CaPdO3 (P63mc)

CaPdO3 was modelled from CaNiO3 (P63mc) by replacing Ni by Pd.

Structure relaxed by HSE06 in our DFT code. Also run on that structure: RPA@r2SCAN (VASP). Relaxed separately: r2SCAN (our DFT code).

Computing times, on virtual CPUs of a shared AMD EPYC server
Method | k-points | One run
HSE06 (our DFT code) | 5×5×5 | 69 s on 2 CPUs
HSE06 (VASP) | 3×3×3 | not given
r2SCAN (our DFT code) | 5×5×5 | 29 s on 1 CPU
r2SCAN+rVV10 (our DFT code) | 5×5×5 | 16 s on 1 CPU
HLE17 (VASP) | 5×5×5 | not given
Hartree-Fock (VASP) | 3×3×3 | not given
G0W0@r2SCAN (VASP) | 4×4×4 | not given
evGW0@r2SCAN (VASP) | 4×4×3 | not given
RPA@r2SCAN (VASP) | n/a | not given
G0W0+BSE (VASP) | 6×6×5 | not given
PBEsol+DMFT (w2dynamics) | 8×10×10 | not given
One run is the wall time to compute the 10-atom cell from scratch, at fixed geometry with those k-points, plus any analysis of its bands, orbitals and charges, which differs between methods. Semilocal runs correct the energies, forces and stresses of HSE06 (VASP) for a coarse k-mesh, and a single run's time leaves them out. The time of a method with +BSE in its name includes its semilocal bands and screening, but not the run whose gap it borrows. The RPA's time for a cell covers about twenty starts of its program, on the primitive cell and several k-meshes, which count as one run. DMFT's k-points and times are for primitive cells, which can have fewer atoms, and one run covers its bands and all the iterations of its loop.

A machine-learned potential finds that this structure, once disturbed, distorts and gains at least 131 meV per atom. The RPA's numerical error is about 5 meV per atom in a crystal with a clear gap and 15 in one without, or at times three times that, so it doesn't resolve smaller differences.

data_CaPdO3
_symmetry_space_group_name_H-M 'P63mc'
_symmetry_Int_Tables_number 186
_cell_length_a 5.466
_cell_length_b 5.466
_cell_length_c 5.288
_cell_angle_alpha 90
_cell_angle_beta 90
_cell_angle_gamma 120
loop_
_atom_site_label
_atom_site_fract_x
_atom_site_fract_y
_atom_site_fract_z
O1 0.1558 0.3116 0.4331
Ca1 0.3333 0.6667 0.1378
Pd1 0 0 0.1878

Ca has 3 O at 2.29 Å; Pd has 6 O at 1.96 to 2.00 Å.

Band gap (eV): HSE06 gives 3.40, r2SCAN gives 1.85
Formation energy (eV/atom): HSE06 gives −1.325, r2SCAN gives −1.507, RPA@r2SCAN gives −1.456
Volume per atom (Å³): HSE06 gives 13.68, r2SCAN gives 13.43
Harmonic-mean hole mass (m_e): HSE06 gives 1.99, r2SCAN gives 2.06

In HSE06 the gap is indirect. The self-consistent evGW0@r2SCAN in the program VASP gives a band gap of 3.75 eV. Hartree-Fock typically makes a semiconductor's gap 5.9 eV too wide. Hartree-Fock in the program VASP disagrees on the band gap, giving 12.14 eV. Dynamical mean-field theory (PBEsol+DMFT in w2dynamics; U = 5.2 eV and J = 0.7 eV on Pd d; a static U of 8 eV on O p) describes the paramagnet at 600 K. Such results depend on U and J, and a gap is typically 0.6 eV off. The paramagnet is an insulator, whose states are 49% Pd d just below the gap and 50% just above. It has a gap of about 2.7 eV and no large unscreened d moment. Excitons were added by the Bethe-Salpeter equation (G0W0+BSE, in VASP), on r2SCAN bands moved rigidly to the gap of G0W0@r2SCAN. In tests, such excitons' binding energies lay 10 to 90% above those of published calculations. The ions are held still. In a polar crystal their screening weakens the real binding, at times severalfold if it is well under 1 eV. In G0W0+BSE, the lowest direct exciton's binding energy is 1.47 eV. The binding energy counts from the smallest direct gap, and that exciton is dark or weak.

At 0 K, PBEsol in our DFT code finds it unstable against strain.